Relaxed structures: C6H2Cl2O4

In C6H2Cl2O4, every O atom was replaced by S, Se or Te. Each began in the structure of C6H2Cl2O4, and the atoms and the lattice relaxed within its symmetry.

C6H2Cl2O4 (P21/c), relaxed in rVV10:
{"group": "P2_1/c", "cell": {"a": 7.52, "b": 5.514, "c": 9.833, "beta": 123.78}, "sites": [["C", "4e", 0.0919, 0.2011, 0.1103], ["C", "4e", 0.1246, 0.6685, 0.4716], ["C", "4e", 0.2286, 0.03, 0.0847], ["Cl", "4e", 0.2795, 0.6382, 0.9403], ["H", "4e", 0.347, 0.1102, 0.761], ["O", "4e", 0.1902, 0.1207, 0.7166], ["O", "4e", 0.4237, 0.0719, 0.1646]]}
